Relaxed structures: In5GaP4Sb2

In In5GaP4Sb2, one In atom in 15 (site 2 of 5) was replaced by Mg, Al or Pb. All runs used one cell of 36 atoms, in which the atoms and the lattice relaxed.

In5GaP4Sb2 (Cm), relaxed in r2SCAN+SOC:
{"group": "Cm", "cell": {"a": 15.913, "b": 4.246, "c": 10.2, "beta": 105.85}, "sites": [["Ga", "2a", 0.061, 0.5, 0.1226], ["In", "2a", 0.1036, 0.5, 0.737], ["In", "2a", 0.2214, 0, 0.4227], ["In", "2a", 0.2676, 0, 0.0637], ["In", "2a", 0.3985, 0.5, 0.7689], ["In", "2a", 0.4492, 0.5, 0.3803], ["P", "2a", 0.0158, 0, 0.6449], ["P", "2a", 0.0706, 0, 0.2497], ["P", "2a", 0.1708, 0.5, 0.0004], ["P", "2a", 0.3517, 0, 0.3182], ["Sb", "2a", 0.2322, 0.5, 0.5971], ["Sb", "2a", 0.4075, 0, 0.9446]]}

In5GaP4Sb2 (Cm), relaxed in HSE12s+SOC:
{"group": "Cm", "cell": {"a": 15.867, "b": 4.242, "c": 10.173, "beta": 105.78}, "sites": [["Ga", "2a", 0.0611, 0.5, 0.1226], ["In", "2a", 0.1036, 0.5, 0.7365], ["In", "2a", 0.2213, 0, 0.4232], ["In", "2a", 0.2678, 0, 0.0635], ["In", "2a", 0.3983, 0.5, 0.7692], ["In", "2a", 0.4489, 0.5, 0.3807], ["P", "2a", 0.0158, 0, 0.6452], ["P", "2a", 0.0705, 0, 0.2504], ["P", "2a", 0.1713, 0.5, 0.9997], ["P", "2a", 0.3515, 0, 0.3181], ["Sb", "2a", 0.2323, 0.5, 0.5968], ["Sb", "2a", 0.4075, 0, 0.944]]}

Mg substituting for In (site 2 of 5) in In5GaP4Sb2 (Cm), 1 in 15, relaxed in r2SCAN:
36
Lattice="7.9839 -6.2777 -0.0189 7.9839 6.2777 -0.0189 -2.7898 0 9.8607" pbc="T T T"
In 12.083 -2.095 0.594
In 4.077 0 0.615
In 12.083 2.095 0.594
Ga 8.606 -4.18 1.184
Ga 8.608 0 1.19
Ga 8.606 4.18 1.184
P 8.397 -2.092 2.457
P 0.455 0 2.471
P 8.397 2.092 2.457
P 4.699 -4.199 3.116
P 4.711 0 3.113
P 4.699 4.199 3.116
In 6.094 -2.104 3.738
In 14.125 0 3.701
In 6.094 2.104 3.738
In 10.327 -2.037 4.141
In 10.327 2.037 4.141
In 2.368 0 4.171
Sb 2.066 -2.12 5.913
Sb 2.066 2.12 5.913
Sb 10.06 0 5.973
P 6.418 -2.102 6.333
P -1.506 0 6.293
P 6.418 2.102 6.333
In 7.592 -4.201 7.231
In 7.58 0 7.233
In 7.592 4.201 7.231
Mg 12.327 0 7.434
In 4.234 -2.16 7.592
In 4.234 2.16 7.592
Sb 3.862 -4.308 9.312
Sb 3.858 0 9.302
Sb 3.862 4.308 9.312
P -0.086 -2.098 9.842
P 7.89 0 9.831
P -0.086 2.098 9.842

Mg substituting for In (site 2 of 5) in In5GaP4Sb2 (Cm), 1 in 15, relaxed in PBEsol:
36
Lattice="7.9476 -6.2375 -0.0221 7.9476 6.2375 -0.0221 -2.7811 0 9.8095" pbc="T T T"
P 10.619 0 -0.029
In 12.019 -2.08 0.583
In 4.053 0 0.607
In 12.019 2.08 0.583
Ga 8.56 -4.151 1.176
Ga 8.554 0 1.188
Ga 8.56 4.151 1.176
P 8.353 -2.079 2.446
P 8.353 2.079 2.446
P 0.461 0 2.455
P 4.672 -4.176 3.096
P 4.686 0 3.092
P 4.672 4.176 3.096
In 6.062 -2.092 3.713
In 14.068 0 3.651
In 6.062 2.092 3.713
In 10.276 -2.013 4.12
In 10.276 2.013 4.12
In 2.358 0 4.156
Sb 2.062 -2.112 5.89
Sb 2.062 2.112 5.89
Sb 10.005 0 5.967
P -1.458 0 6.23
P 6.387 -2.091 6.292
P 6.387 2.091 6.292
In 7.563 -4.167 7.194
In 7.524 0 7.204
In 7.563 4.167 7.194
Mg 12.311 0 7.35
In 4.22 -2.162 7.562
In 4.22 2.162 7.562
Sb 3.829 0 9.245
Sb 3.831 -4.314 9.258
Sb 3.831 4.314 9.258
P -0.096 -2.085 9.789
P -0.096 2.085 9.789

Mg substituting for In (site 2 of 5) in In5GaP4Sb2 (Cm), 1 in 15, relaxed in r2SCAN+SOC:
36
Lattice="7.9847 -6.2731 -0.0161 7.9847 6.2731 -0.0161 -2.7866 0 9.8569" pbc="T T T"
In 12.084 -2.093 0.598
In 4.077 0 0.615
In 12.084 2.093 0.598
Ga 8.607 -4.177 1.186
Ga 8.61 0 1.193
Ga 8.607 4.177 1.186
P 8.4 -2.091 2.46
P 0.455 0 2.47
P 8.4 2.091 2.46
P 4.701 -4.196 3.117
P 4.713 0 3.112
P 4.701 4.196 3.117
In 6.096 -2.102 3.74
In 14.127 0 3.707
In 6.096 2.102 3.74
In 10.329 -2.037 4.143
In 10.329 2.037 4.143
In 2.37 0 4.166
Sb 2.069 -2.116 5.913
Sb 2.069 2.116 5.913
Sb 10.064 0 5.975
P 6.421 -2.1 6.334
P -1.506 0 6.293
P 6.421 2.1 6.334
In 7.596 -4.199 7.232
In 7.583 0 7.233
In 7.596 4.199 7.232
Mg 12.328 0 7.437
In 4.236 -2.158 7.591
In 4.236 2.158 7.591
Sb 3.865 -4.303 9.313
Sb 3.862 0 9.303
Sb 3.865 4.303 9.313
P -0.082 -2.097 9.839
P 7.895 0 9.83
P -0.082 2.097 9.839

Al substituting for In (site 2 of 5) in In5GaP4Sb2 (Cm), 1 in 15, relaxed in r2SCAN:
36
Lattice="7.9239 -6.3519 -0.0057 7.9239 6.3519 -0.0057 -2.7527 0 9.7759" pbc="T T T"
P 2.715 -2.125 0.005
P 10.633 0 -0.008
P 2.715 2.125 0.005
In 12.018 -2.106 0.591
In 4.066 0 0.615
In 12.018 2.106 0.591
Ga 8.547 -4.237 1.184
Ga 8.556 0 1.19
Ga 8.547 4.237 1.184
P 8.356 -2.113 2.435
P 0.416 0 2.45
P 8.356 2.113 2.435
P 4.696 -4.23 3.098
P 4.698 0 3.106
P 4.696 4.23 3.098
In 6.072 -2.116 3.712
In 13.973 0 3.731
In 6.072 2.116 3.712
In 10.267 -2.105 4.145
In 2.343 0 4.124
In 10.267 2.105 4.145
Sb 2.009 -2.108 5.836
Sb 2.009 2.108 5.836
Sb 10.078 0 5.917
P 6.405 -2.107 6.296
P 6.405 2.107 6.296
P -1.653 0 6.365
In 7.501 -4.247 7.206
In 7.581 0 7.186
In 7.501 4.247 7.206
In 4.189 -2.125 7.508
Al 12.146 0 7.524
In 4.189 2.125 7.508
Sb 3.886 -4.32 9.158
Sb 3.86 0 9.228
Sb 3.886 4.32 9.158

Al substituting for In (site 2 of 5) in In5GaP4Sb2 (Cm), 1 in 15, relaxed in PBEsol:
36
Lattice="7.8881 -6.3163 -0.0038 7.8881 6.3163 -0.0038 -2.7379 0 9.7335" pbc="T T T"
P 2.701 -2.113 0.007
P 10.583 0 -0.005
P 2.701 2.113 0.007
In 11.96 -2.095 0.589
In 4.042 0 0.612
In 11.96 2.095 0.589
Ga 8.506 -4.212 1.19
Ga 8.514 0 1.193
Ga 8.506 4.212 1.19
P 8.318 -2.101 2.429
P 0.416 0 2.441
P 8.318 2.101 2.429
P 4.675 -4.207 3.082
P 4.678 0 3.091
P 4.675 4.207 3.082
In 6.044 -2.105 3.694
In 13.913 0 3.711
In 6.044 2.105 3.694
In 10.222 -2.092 4.127
In 2.335 0 4.107
In 10.222 2.092 4.127
Sb 2 -2.098 5.82
Sb 2 2.098 5.82
Sb 10.028 0 5.9
P 6.385 -2.096 6.262
P -1.63 0 6.323
P 6.385 2.096 6.262
In 7.464 -4.223 7.185
In 7.542 0 7.164
In 7.464 4.223 7.185
In 4.181 -2.114 7.472
Al 12.103 0 7.487
In 4.181 2.114 7.472
Sb 3.869 -4.295 9.122
Sb 3.869 4.295 9.122
Sb 3.842 0 9.189

Al substituting for In (site 2 of 5) in In5GaP4Sb2 (Cm), 1 in 15, relaxed in r2SCAN+SOC:
36
Lattice="7.9219 -6.35 -0.0062 7.9219 6.35 -0.0062 -2.7526 0 9.7728" pbc="T T T"
P 2.715 -2.124 0.005
P 10.631 0 -0.009
P 2.715 2.124 0.005
In 12.016 -2.106 0.589
In 4.064 0 0.615
In 12.016 2.106 0.589
Ga 8.545 -4.236 1.184
Ga 8.554 0 1.189
Ga 8.545 4.236 1.184
P 8.353 -2.112 2.433
P 8.353 2.112 2.433
P 0.416 0 2.45
P 4.695 -4.229 3.096
P 4.695 0 3.105
P 4.695 4.229 3.096
In 6.069 -2.115 3.711
In 13.969 0 3.729
In 6.069 2.115 3.711
In 10.265 -2.103 4.141
In 2.342 0 4.125
In 10.265 2.103 4.141
Sb 2.008 -2.11 5.834
Sb 2.008 2.11 5.834
Sb 10.075 0 5.913
P 6.403 -2.106 6.293
P 6.403 2.106 6.293
P -1.652 0 6.363
In 7.5 -4.245 7.203
In 7.579 0 7.183
In 7.5 4.245 7.203
In 4.187 -2.125 7.505
Al 12.143 0 7.521
In 4.187 2.125 7.505
Sb 3.884 -4.318 9.155
Sb 3.858 0 9.224
Sb 3.884 4.318 9.155

Al substituting for In (site 2 of 5) in In5GaP4Sb2 (Cm), 1 in 15, relaxed in HSE12s+SOC:
36
Lattice="7.9034 -6.3404 -0.0021 7.9034 6.3404 -0.0021 -2.7411 0 9.7565" pbc="T T T"
P 2.717 -2.12 -0.001
P 2.717 2.12 -0.001
In 11.989 -2.103 0.594
In 4.058 0 0.614
In 11.989 2.103 0.594
Ga 8.527 -4.23 1.188
Ga 8.536 0 1.195
Ga 8.527 4.23 1.188
P 8.332 -2.11 2.442
P 8.332 2.11 2.442
P 0.412 0 2.453
P 4.683 -4.222 3.092
P 4.684 0 3.099
P 4.683 4.222 3.092
In 6.05 -2.112 3.713
In 13.931 0 3.733
In 6.05 2.112 3.713
In 10.241 -2.102 4.144
In 2.337 0 4.12
In 10.241 2.102 4.144
Sb 2.01 -2.104 5.826
Sb 2.01 2.104 5.826
Sb 10.054 0 5.906
P 6.39 -2.104 6.289
P 6.39 2.104 6.289
P -1.642 0 6.352
In 7.486 -4.239 7.192
In 7.564 0 7.174
In 7.486 4.239 7.192
In 4.18 -2.122 7.498
Al 12.116 0 7.514
In 4.18 2.122 7.498
Sb 3.88 -4.312 9.139
Sb 3.88 4.312 9.139
Sb 3.856 0 9.209
P 7.873 0 9.748

Pb substituting for In (site 2 of 5) in In5GaP4Sb2 (Cm), 1 in 15, relaxed in r2SCAN:
36
Lattice="7.9688 -6.4021 -0.0139 7.9688 6.4021 -0.0139 -2.7783 0 9.8469" pbc="T T T"
P 2.721 -2.125 -0.001
P 10.689 0 -0.008
P 2.721 2.125 -0.001
In 12.025 -2.14 0.627
In 4.095 0 0.621
In 12.025 2.14 0.627
Ga 8.617 -4.277 1.214
Ga 8.6 0 1.212
Ga 8.617 4.277 1.214
P 8.41 -2.144 2.431
P 0.449 0 2.445
P 8.41 2.144 2.431
P 4.738 -4.268 3.131
P 4.73 0 3.125
P 4.738 4.268 3.131
In 6.119 -2.13 3.727
In 14.091 0 3.695
In 6.119 2.13 3.727
In 10.335 -2.16 4.122
In 10.335 2.16 4.122
In 2.36 0 4.16
Sb 9.879 0 5.751
Sb 2.045 -2.135 5.868
Sb 2.045 2.135 5.868
P 6.426 -2.139 6.337
P -1.436 0 6.304
P 6.426 2.139 6.337
In 7.583 -4.252 7.248
In 7.583 4.252 7.248
In 7.519 0 7.266
Pb 12.136 0 7.524
In 4.213 -2.13 7.557
In 4.213 2.13 7.557
Sb 3.88 0 9.29
Sb 3.854 -4.2 9.351
Sb 3.854 4.2 9.351

Pb substituting for In (site 2 of 5) in In5GaP4Sb2 (Cm), 1 in 15, relaxed in PBEsol:
36
Lattice="7.9131 -6.3888 -0.0098 7.9131 6.3888 -0.0098 -2.754 0 9.7812" pbc="T T T"
P 2.704 -2.12 0.008
P 10.62 0 0.001
P 2.704 2.12 0.008
In 11.937 -2.135 0.625
In 4.064 0 0.614
In 11.937 2.135 0.625
Ga 8.559 -4.269 1.231
Ga 8.544 0 1.222
Ga 8.559 4.269 1.231
P 8.357 -2.137 2.412
P 0.437 0 2.427
P 8.357 2.137 2.412
P 4.715 -4.254 3.11
P 4.707 0 3.103
P 4.715 4.254 3.11
In 6.084 -2.123 3.694
In 13.983 0 3.681
In 6.084 2.123 3.694
In 10.269 -2.166 4.101
In 2.346 0 4.123
In 10.269 2.166 4.101
Sb 9.83 0 5.719
Sb 2.014 -2.12 5.829
Sb 2.014 2.12 5.829
P 6.402 -2.13 6.285
P -1.448 0 6.278
P 6.402 2.13 6.285
In 7.512 -4.244 7.221
In 7.474 0 7.23
In 7.512 4.244 7.221
In 4.192 -2.11 7.486
Pb 12.043 0 7.511
In 4.192 2.11 7.486
Sb 3.862 0 9.229
Sb 3.84 -4.166 9.285
Sb 3.84 4.166 9.285

Pb substituting for In (site 2 of 5) in In5GaP4Sb2 (Cm), 1 in 15, relaxed in r2SCAN+SOC:
36
Lattice="7.9667 -6.4023 -0.0143 7.9667 6.4023 -0.0143 -2.778 0 9.8432" pbc="T T T"
P 2.722 -2.126 -0.002
P 10.688 0 -0.01
P 2.722 2.126 -0.002
In 12.022 -2.14 0.626
In 4.095 0 0.62
In 12.022 2.14 0.626
Ga 8.618 -4.279 1.215
Ga 8.6 0 1.211
Ga 8.618 4.279 1.215
P 8.407 -2.143 2.429
P 0.447 0 2.445
P 8.407 2.143 2.429
P 4.736 -4.268 3.128
P 4.729 0 3.123
P 4.736 4.268 3.128
In 6.116 -2.13 3.725
In 14.085 0 3.695
In 6.116 2.13 3.725
In 10.332 -2.161 4.12
In 10.332 2.161 4.12
In 2.36 0 4.158
Sb 9.882 0 5.75
Sb 2.043 -2.135 5.865
Sb 2.043 2.135 5.865
P 6.424 -2.139 6.334
P -1.445 0 6.307
P 6.424 2.139 6.334
In 7.579 -4.253 7.245
In 7.579 4.253 7.245
In 7.519 0 7.261
Pb 12.128 0 7.525
In 4.21 -2.13 7.553
In 4.21 2.13 7.553
Sb 3.855 -4.203 9.346
Sb 3.879 0 9.285
Sb 3.855 4.203 9.346
